Relaxed structures: AlBNP

One point defect at a time was put into AlBNP: B vacancy; N vacancy; H interstitial. The perfect cell has 36 atoms. Its lattice was held, and the atoms relaxed.

AlBNP (P3m1), relaxed in PBE+D3(BJ) (VASP):
{"group": "P3m1", "cell": {"a": 3.161, "c": 6.476}, "sites": [["Al", "1c", "2/3", "1/3", 0.5], ["B", "1a", 0, 0, 0], ["N", "1b", "1/3", "2/3", 0.5], ["P", "1c", "2/3", "1/3", 0]]}

A neutral B vacancy in AlBNP (P3m1), 36-atom cell, spin-polarized, relaxed in PBE+D3(BJ) (VASP):
{"group": "R3m", "cell": {"a": 9.482, "c": 19.429}, "sites": [["Al", "9b", 0.2218, 0.1109, 0.8329], ["Al", "9b", 0.2221, 0.1111, 0.1596], ["Al", "9b", 0.2221, 0.1111, 0.5003], ["B", "3a", 0, 0, 0.3286], ["B", "3a", 0, 0, 0.6671], ["B", "18c", 0.0056, 0.336, 0.6656], ["N", "9b", 0.1105, 0.5553, 0.1653], ["N", "9b", 0.1107, 0.5554, 0.8339], ["N", "9b", 0.1109, 0.2219, 0.8336], ["P", "9b", 0.2138, 0.1069, 0.0206], ["P", "9b", 0.2215, 0.443, 0.9987], ["P", "9b", 0.2218, 0.1109, 0.6589]]}

A neutral N vacancy in AlBNP (P3m1), 36-atom cell, relaxed in PBE+D3(BJ) (VASP):
{"group": "R3m", "cell": {"a": 9.482, "c": 19.429}, "sites": [["Al", "9b", 0.1076, 0.5538, 0.6026], ["Al", "9b", 0.1105, 0.221, 0.6106], ["Al", "9b", 0.111, 0.2221, 0.2795], ["B", "9b", 0.2221, 0.4442, 0.1112], ["B", "9b", 0.2222, 0.4444, 0.4466], ["B", "9b", 0.2222, 0.4444, 0.7761], ["N", "3a", 0, 0, 0.2785], ["N", "3a", 0, 0, 0.6134], ["N", "18c", 0.0012, 0.3334, 0.611], ["P", "9b", 0.1106, 0.5553, 0.4568], ["P", "9b", 0.1108, 0.5554, 0.1088], ["P", "9b", 0.111, 0.2219, 0.1071]]}

A neutral H interstitial in AlBNP (P3m1), 36-atom cell, spin-polarized, relaxed in PBE+D3(BJ) (VASP):
{"group": "R3m", "cell": {"a": 9.482, "c": 19.429}, "sites": [["Al", "9b", 0.1011, 0.5505, 0.6015], ["Al", "9b", 0.1105, 0.221, 0.6112], ["Al", "9b", 0.1111, 0.2222, 0.2801], ["B", "9b", 0.2214, 0.1107, 0.1132], ["B", "9b", 0.2221, 0.4442, 0.4483], ["B", "9b", 0.2222, 0.1111, 0.445], ["H", "3a", 0, 0, 0.0024], ["N", "3a", 0, 0, 0.2805], ["N", "3a", 0, 0, 0.6143], ["N", "3a", 0, 0, 0.9488], ["N", "18c", 0.0012, 0.3346, 0.2781], ["P", "9b", 0.1106, 0.5553, 0.4564], ["P", "9b", 0.1109, 0.5554, 0.1092], ["P", "9b", 0.1111, 0.2222, 0.1149]]}
